Relaxed structures: TaNbC

One point defect at a time was put into TaNbC: C vacancy; Ta-on-Nb antisite; Ta interstitial. The perfect cell has 27 atoms. Its lattice was held, and the atoms relaxed.

A neutral C vacancy in TaNbC (P3m1), 27-atom cell, relaxed in r2SCAN (VASP):
{"group": "R3m", "cell": {"a": 9.369, "c": 14.892}, "sites": [["C", "3a", 0, 0, 0.3352], ["C", "3a", 0, 0, 0.666], ["C", "18c", 0, 0.3324, 0.0006], ["Nb", "9b", 0.1069, 0.5534, 0.5799], ["Nb", "9b", 0.1084, 0.5542, 0.249], ["Nb", "9b", 0.1108, 0.2217, 0.25], ["Ta", "9b", 0.2203, 0.4406, 0.7526], ["Ta", "9b", 0.2211, 0.4422, 0.0838], ["Ta", "9b", 0.2215, 0.1107, 0.7496]]}

A neutral Ta-on-Nb antisite in TaNbC (P3m1), 27-atom cell, relaxed in r2SCAN (VASP):
{"group": "R3m", "cell": {"a": 9.369, "c": 14.892}, "sites": [["C", "9b", 0.2213, 0.1106, 0.7781], ["C", "9b", 0.2221, 0.111, 0.4451], ["C", "9b", 0.2222, 0.1111, 0.1117], ["Nb", "3a", 0, 0, 0.0267], ["Nb", "3a", 0, 0, 0.3601], ["Nb", "18c", 0, 0.3335, 0.3601], ["Ta", "3a", 0, 0, 0.6931], ["Ta", "9b", 0.1109, 0.5555, 0.5284], ["Ta", "9b", 0.111, 0.5555, 0.195], ["Ta", "9b", 0.1111, 0.2222, 0.1949]]}

A neutral Ta interstitial in TaNbC (P3m1), 27-atom cell, relaxed in r2SCAN (VASP):
28
Lattice="4.6845 2.7046 -4.9639 4.6845 -2.7046 4.9639 0 -5.4091 -4.9639" pbc="T T T"
Ta 7.734 -4.55 -6.291
Ta 4.645 -4.548 -6.286
Ta 1.507 -4.509 -6.222
Ta 6.188 -2.075 -6.184
Ta 3.034 -1.854 -6.218
C 4.618 -2.73 -5.017
C 7.762 -2.733 -5.017
Nb 3.286 -3.765 -3.816
Ta 9.094 -3.765 -3.819
Nb 4.651 -0.921 -3.788
Nb 6.189 -3.656 -3.72
Nb 1.522 -2.727 -2.54
Ta 4.656 -4.555 -1.259
Ta 6.191 -1.817 -1.322
Ta 3.284 -1.71 -1.214
Ta 9.104 -1.717 -1.22
C 1.507 -2.736 -0.151
C 4.629 -2.749 -0.051
C 7.753 -2.75 -0.053
C 3.057 -0.025 -0.051
C 6.19 -0.033 -0.053
C 9.322 -0.025 -0.053
C 6.178 -5.449 0.041
Nb 6.19 -3.385 1.148
Nb 3.043 -3.625 1.175
Nb 1.505 -0.961 1.175
Nb 4.645 -0.924 1.247
Nb 7.736 -0.925 1.244
